In2Al2GaP4As (Imm2)

This crystal was modelled from In2Al3P4As (Imm2; itself made from AlP by substitution) by replacing 33.3% of the Al by Ga in an ordered pattern.

r2SCAN: meta-GGA DFT (our DFT code), gave the structure
HSE06: hybrid DFT (our DFT code), at the r2SCAN geometry
PBEsol: plane-wave DFT (our DFT code), relaxed for itself

Computing times, on virtual CPUs of a shared AMD EPYC server
Method | k-points | One run
r2SCAN (our DFT code) | 6×6×6 | 95 s on 1 CPU
PBEsol (our DFT code) | 6×6×6 | 67 s on 1 CPU
r2SCAN+D3(BJ) (our DFT code) | 6×6×6 | 48 s on 1 CPU
MVS (VASP) | 6×6×6 | not given
HSE06 (our DFT code) | 3×3×3 | 54 s on 1 CPU
HSEsol (VASP) | 3×3×3 | not given
One run is the wall time to compute the 10-atom cell from scratch, at fixed geometry with those k-points, plus any analysis of its bands, orbitals and charges, which differs between methods.

The formation energy's elemental references include orthorhombic P.

data_In2Al2GaP4As
_symmetry_space_group_name_H-M 'Imm2'
_symmetry_Int_Tables_number 44
_cell_length_a 4.013
_cell_length_b 20.023
_cell_length_c 5.692
_cell_angle_alpha 90
_cell_angle_beta 90
_cell_angle_gamma 90
loop_
_atom_site_label
_atom_site_fract_x
_atom_site_fract_y
_atom_site_fract_z
Ga1 0 0 0.9897
Al1 0 0.2009 0.0014
P1 0 0.1014 0.7751
P2 0 0.292 0.733
As1 0.5 0 0.2346
In1 0 0.3942 0.0034

Property | Method and value
Band gap (eV) | r2SCAN gives 1.67, HSE06 gives 2.04, PBEsol gives 1.26
Formation energy (eV/atom) | r2SCAN gives −0.534, PBEsol gives −0.374
Volume per atom (Å³) | r2SCAN gives 22.87, PBEsol gives 22.67
Mean static permittivity | r2SCAN gives 11.5
Bulk modulus (GPa) | PBEsol gives 75

In r2SCAN the gap is direct; the valence edge is mainly P p and As p. The tight-binding model GFN1-xTB has no result, as it failed a test of convergence.

At 0 K, r2SCAN finds no imaginary vibration at the zone centre.